Relaxed structures: BeRh

In BeRh, a fraction x of the Be atoms was replaced by Al. Every composition used one cell of 6 atoms with 3 of these sites, and the atoms and the lattice relaxed.

BeRh (Pm-3m), relaxed in PBEsol (VASP):
{"group": "Pm-3m", "cell": {"a": 2.754}, "sites": [["Be", "1a", 0, 0, 0], ["Rh", "1b", 0.5, 0.5, 0.5]]}

BeRh (Pm-3m), relaxed in LDA (Quantum ESPRESSO):
{"group": "Pm-3m", "cell": {"a": 2.733}, "sites": [["Be", "1a", 0, 0, 0], ["Rh", "1b", 0.5, 0.5, 0.5]]}

Be2AlRh3 (P-3m1), relaxed in LDA (Quantum ESPRESSO):
{"group": "P-3m1", "cell": {"a": 3.974, "c": 4.893}, "sites": [["Al", "1a", 0, 0, 0], ["Be", "2d", "1/3", "2/3", 0.6644], ["Rh", "1b", 0, 0, 0.5], ["Rh", "2d", "1/3", "2/3", 0.178]]}

BeAl2Rh3 (P-3m1), relaxed in LDA (Quantum ESPRESSO):
{"group": "P-3m1", "cell": {"a": 4.077, "c": 5.01}, "sites": [["Al", "2d", "1/3", "2/3", 0.1721], ["Be", "1b", 0, 0, 0.5], ["Rh", "1a", 0, 0, 0], ["Rh", "2d", "1/3", "2/3", 0.6623]]}

AlRh (R-3m), relaxed in LDA (Quantum ESPRESSO):
{"group": "R-3m", "cell": {"a": 4.172, "c": 5.113}, "sites": [["Al", "3a", 0, 0, 0], ["Rh", "3b", 0, 0, 0.5]]}
